Relaxed structures: CoPtCu2

In CoPtCu2, a fraction x of the Co atoms was replaced by Ni. Every composition used one cell of 12 atoms with 3 of these sites, and the atoms and the lattice relaxed.

CoPtCu2 (C2/m), spin-polarized, relaxed in r2SCAN:
{"group": "C2/m", "cell": {"a": 4.548, "b": 2.626, "c": 8.611, "beta": 100.12}, "sites": [["Co", "2a", 0, 0, 0], ["Cu", "4i", 0.2463, 0.5, 0.2387], ["Pt", "2d", 0, 0.5, 0.5]]}

CoPtCu2 (C2/m), spin-polarized, relaxed in PBEsol:
{"group": "C2/m", "cell": {"a": 4.525, "b": 2.614, "c": 8.489, "beta": 100.27}, "sites": [["Co", "2a", 0, 0, 0], ["Cu", "4i", 0.2458, 0.5, 0.2372], ["Pt", "2d", 0, 0.5, 0.5]]}

CoPtCu2 (C2/m), spin-polarized, relaxed in HSE06:
{"group": "C2/m", "cell": {"a": 4.562, "b": 2.634, "c": 8.791, "beta": 99.94}, "sites": [["Co", "2a", 0, 0, 0], ["Cu", "4i", 0.2473, 0.5, 0.2421], ["Pt", "2d", 0, 0.5, 0.5]]}

Co2NiPt3Cu6 (C2/m), spin-polarized, relaxed in PBEsol:
{"group": "C2/m", "cell": {"a": 4.53, "b": 7.847, "c": 8.457, "beta": 100.3}, "sites": [["Co", "4g", 0, 0.3336, 0], ["Cu", "4i", 0.2458, 0.5, 0.2367], ["Cu", "8j", 0.2453, 0.1665, 0.2365], ["Ni", "2a", 0, 0, 0], ["Pt", "2d", 0, 0.5, 0.5], ["Pt", "4h", 0, 0.1667, 0.5]]}

Co2NiPt3Cu6 (C2/m), spin-polarized, relaxed in HSE06:
{"group": "C2/m", "cell": {"a": 4.615, "b": 7.987, "c": 8.67, "beta": 99.89}, "sites": [["Co", "4g", 0, 0.3312, 0], ["Cu", "4i", 0.2483, 0, 0.7589], ["Cu", "8j", 0.2495, 0.3336, 0.7576], ["Ni", "2a", 0, 0, 0], ["Pt", "2d", 0, 0.5, 0.5], ["Pt", "4h", 0, 0.1666, 0.5]]}

CoNi2Pt3Cu6 (C2/m), spin-polarized, relaxed in PBEsol:
{"group": "C2/m", "cell": {"a": 4.534, "b": 7.857, "c": 8.432, "beta": 100.38}, "sites": [["Co", "2a", 0, 0, 0], ["Cu", "4i", 0.245, 0.5, 0.2361], ["Cu", "8j", 0.2453, 0.1668, 0.2362], ["Ni", "4g", 0, 0.3334, 0], ["Pt", "2d", 0, 0.5, 0.5], ["Pt", "4h", 0, 0.1666, 0.5]]}

CoNi2Pt3Cu6 (C2/m), spin-polarized, relaxed in HSE06 (doubtful):
{"group": "C2/m", "cell": {"a": 4.586, "b": 7.998, "c": 8.714, "beta": 100.84}, "sites": [["Co", "2a", 0, 0, 0], ["Cu", "4i", 0.2419, 0.5, 0.2404], ["Cu", "8j", 0.2443, 0.1675, 0.2428], ["Ni", "4g", 0, 0.3311, 0], ["Pt", "2d", 0, 0.5, 0.5], ["Pt", "4h", 0, 0.1664, 0.5]]}

NiPtCu2 (C2/m), spin-polarized, relaxed in r2SCAN:
{"group": "C2/m", "cell": {"a": 4.56, "b": 2.633, "c": 8.439, "beta": 100.41}, "sites": [["Cu", "4i", 0.2451, 0.5, 0.2351], ["Ni", "2a", 0, 0, 0], ["Pt", "2d", 0, 0.5, 0.5]]}

NiPtCu2 (C2/m), spin-polarized, relaxed in PBEsol:
{"group": "C2/m", "cell": {"a": 4.537, "b": 2.62, "c": 8.402, "beta": 100.38}, "sites": [["Cu", "4i", 0.2453, 0.5, 0.2355], ["Ni", "2a", 0, 0, 0], ["Pt", "2d", 0, 0.5, 0.5]]}

NiPtCu2 (C2/m), spin-polarized, relaxed in HSE06 (doubtful):
{"group": "C2/m", "cell": {"a": 4.598, "b": 2.657, "c": 8.615, "beta": 100.29}, "sites": [["Cu", "4i", 0.2464, 0.5, 0.2398], ["Ni", "2a", 0, 0, 0], ["Pt", "2d", 0, 0.5, 0.5]]}
